Relaxed structures: SnSi3

One point defect at a time was put into SnSi3: Si vacancy (site 1 of 5); Si vacancy (site 3 of 5); Sn-on-Si antisite (site 3 of 5). The perfect cell has 24 atoms. Its lattice was held, and the atoms relaxed.

A neutral Si vacancy (site 1 of 5) in SnSi3 (P-4m2), 24-atom cell, relaxed in r2SCAN:
23
Lattice="4.0371 4.0371 0 -4.0371 4.0371 0 0 -4.0371 17.2574" pbc="T T T"
Si -2.019 4.027 1.487
Si 2.019 4.047 1.487
Si -2.019 2.019 2.797
Si 2.019 2.019 2.787
Sn 0.008 2.019 4.419
Sn -0.008 6.056 4.419
Si 0 0 6.03
Si 0 4.037 6.03
Si -2.019 4.028 7.357
Si 2.019 4.046 7.357
Si -2.019 2.019 8.726
Si 2.019 2.019 8.672
Si -0.043 -2.019 10.045
Si 0.043 2.019 10.045
Si 0 0 11.368
Si 0 4.037 11.368
Sn 2.019 -0.257 13.019
Sn -2.019 0.257 13.019
Si 2.019 2.019 14.398
Si 0.048 -2.019 15.469
Si -0.048 2.019 15.469
Sn 0 0 17.092
Sn 0 4.037 17.092

A neutral Si vacancy (site 1 of 5) in SnSi3 (P-4m2), 24-atom cell, relaxed in PBEsol:
23
Lattice="4.0286 4.0286 0 -4.0286 4.0286 0 0 -4.0286 17.1652" pbc="T T T"
Si -2.014 4.003 1.438
Si 2.014 4.055 1.438
Si 2.014 2.014 2.721
Si -2.014 2.014 2.766
Sn 0.018 2.014 4.388
Sn -0.018 6.043 4.388
Si 0 0 6.006
Si 0 4.029 6.006
Si -2.014 4.014 7.338
Si 2.014 4.044 7.338
Si 2.014 2.014 8.646
Si -2.014 2.014 8.719
Si -0.05 -2.014 10.035
Si 0.05 2.014 10.035
Si 0 0 11.359
Si 0 4.029 11.359
Sn 2.014 -0.295 13.038
Sn -2.014 0.295 13.038
Si 2.014 2.014 14.368
Si 0.155 -2.014 15.27
Si -0.155 2.014 15.27
Sn 0 0 16.935
Sn 0 4.029 16.935

A neutral Si vacancy (site 3 of 5) in SnSi3 (P-4m2), 24-atom cell, spin-polarized, relaxed in r2SCAN:
23
Lattice="4.0371 4.0371 0 -4.0371 4.0371 0 0 -4.0371 17.2574" pbc="T T T"
Sn -0.015 4.02 0.041
Sn -0.015 7.961 0.13
Si -1.974 3.851 1.734
Si 1.944 3.851 1.734
Si -1.868 1.806 3.033
Si 1.838 1.806 3.033
Sn -0.015 6.088 4.423
Sn -0.015 1.197 5.195
Si -0.015 3.981 5.949
Si -2.023 4.308 7.126
Si 1.993 4.308 7.126
Si -2.095 2.267 8.466
Si 2.065 2.267 8.466
Si -0.015 2.222 9.774
Si -0.015 -1.845 9.868
Si -0.015 0.183 11.141
Si -0.015 4.178 11.163
Sn -2.023 0.056 12.769
Sn 1.993 0.056 12.769
Si -2.055 2.049 14.399
Si 2.025 2.049 14.399
Si -0.015 -2.079 15.747
Si -0.015 2 15.673

A neutral Si vacancy (site 3 of 5) in SnSi3 (P-4m2), 24-atom cell, spin-polarized, relaxed in PBEsol:
23
Lattice="4.0286 4.0286 0 -4.0286 4.0286 0 0 -4.0286 17.1652" pbc="T T T"
Sn -0.015 4.026 0.056
Sn -0.015 7.944 0.163
Si -1.964 3.851 1.755
Si 1.934 3.851 1.755
Si -1.839 1.812 3.053
Si 1.809 1.812 3.053
Sn -0.015 6.103 4.422
Sn -0.015 1.198 5.177
Si -0.015 3.955 5.898
Si -2.033 4.284 7.058
Si 2.003 4.284 7.058
Si -2.092 2.252 8.397
Si 2.061 2.252 8.397
Si -0.015 2.213 9.692
Si -0.015 -1.853 9.798
Si -0.015 0.183 11.057
Si -0.015 4.161 11.089
Sn -2.015 0.054 12.689
Sn 1.985 0.054 12.689
Si -2.055 2.047 14.327
Si 2.025 2.047 14.327
Si -0.015 2.006 15.588
Si -0.015 -2.076 15.677

A neutral Sn-on-Si antisite (site 3 of 5) in SnSi3 (P-4m2), 24-atom cell, relaxed in r2SCAN:
24
Lattice="4.0371 4.0371 0 -4.0371 4.0371 0 0 -4.0371 17.2574" pbc="T T T"
Sn 0 4.037 0
Si -2.057 4.037 1.522
Si 2.057 4.037 1.522
Si -2.019 2.019 2.786
Si 2.019 2.019 2.786
Sn 0 2.132 4.339
Sn 0 5.942 4.339
Sn 0 0 6.013
Si 0 4.037 6.034
Si -1.907 4.037 7.42
Si 1.907 4.037 7.42
Si -2.019 2.019 8.705
Si 2.019 2.019 8.705
Si 0 -1.986 9.999
Si 0 1.986 9.999
Si 0 4.037 11.24
Si 0 0 11.309
Sn -2.041 0 12.833
Sn 2.041 0 12.833
Si -2.019 2.019 14.395
Si 2.019 2.019 14.395
Si 0 -1.995 15.657
Si 0 1.995 15.657
Sn 0 4.037 17.178

A neutral Sn-on-Si antisite (site 3 of 5) in SnSi3 (P-4m2), 24-atom cell, relaxed in PBEsol:
24
Lattice="4.0286 4.0286 0 -4.0286 4.0286 0 0 -4.0286 17.1652" pbc="T T T"
Sn 0 4.029 0.008
Si -2.058 4.029 1.516
Si 2.058 4.029 1.516
Si -2.014 2.014 2.773
Si 2.014 2.014 2.773
Sn 0 2.13 4.321
Sn 0 5.927 4.321
Sn 0 0 5.995
Si 0 4.029 6.01
Si -1.898 4.029 7.392
Si 1.898 4.029 7.392
Si -2.014 2.014 8.662
Si 2.014 2.014 8.662
Si 0 -1.977 9.943
Si 0 1.977 9.943
Si 0 0 11.247
Si 0 4.029 11.158
Sn -2.044 0 12.756
Sn 2.044 0 12.756
Si -2.014 2.014 14.313
Si 2.014 2.014 14.313
Si 0 -1.984 15.567
Si 0 1.984 15.567
Sn 0 4.029 17.076
